Crystal record: TiNbP2 (R3m)

TiNbP2 was modelled from ScNbP2 (R3m) by replacing Sc by Ti.

Our DFT code relaxed the cell in r2SCAN, with our DFT code's soft PAW datasets, plane waves to 500 eV, Gaussian smearing of 0.1 eV. A copy was also relaxed with the hybrid HSE06 (our DFT code).

Computing times, on virtual CPUs of a shared AMD EPYC server
Method | k-points | One run
r2SCAN (our DFT code) | 12×12×12 | 57 s on 1 CPU
SCAN (GPAW) | 12×12×12 | not given
HSE06 (our DFT code) | 10×10×10 | 32 s on 6 CPUs
One run is the wall time to compute the 4-atom cell from scratch, at fixed geometry with those k-points, plus any analysis of its bands, orbitals and charges, which differs between methods.

The formation energy's elemental references include orthorhombic P. The plasma energy is the unscreened one, from the bands' slopes on the Fermi surface, which was sampled on a fine grid of its own, and not on the k-mesh. It is not the plasmon's energy, which is shifted by transitions between bands. Among metals that have been measured, Drude fits to optical data mostly come within 10% of such values for simple and noble metals. They are up to about 40% lower for transition metals and their compounds, and lower still for strongly correlated ones. The mean over directions is a root mean square. The resistivity is only the part that phonons cause in a perfect, ordered crystal, by the Boltzmann equation with harmonic phonons and no thermal expansion. In tests, half of 74 compounds measured 1.1 to 2 times r2SCAN's value, or 1.2 to 2.1 times PBEsol's, in part from their defects. A quarter measured more, carbides often several times as much, and a few about a third less than was computed. The mean over directions is the inverse of the mean conductivity, and is near a polycrystal's value. HSE06 tends to make a metal's bands too wide and its moments too large, so a GGA is often nearer to measurement.

The crystal is trigonal (R3m). Its primitive cell in POSCAR format:
TiNbP2
1.0
3.4846 0 0
-1.7423 -3.0178 0
0 2.0119 -6.0192
P Ti Nb
2 1 1
Direct
0.4195 0.8391 0.2586
0.5899 0.1798 0.7697
0.9997 0.9994 0.999
0.1758 0.3516 0.5273

Method | Formation energy (eV/atom) | Volume per atom (Å³) | Resistivity from phonons at 300 K (mean over directions), in μΩ cm | Drude plasma energy (mean over directions), in eV
r2SCAN | −1.120 | 15.82 | 35.2 | 3.86
HSE06 | −1.137 | 15.49 | n/a | n/a

It has no band gap in r2SCAN, and the states at the Fermi level are mainly Ti d and Nb d. It has none in HSE06 either.

At 0 K, r2SCAN finds no imaginary vibration in a supercell of 256 atoms.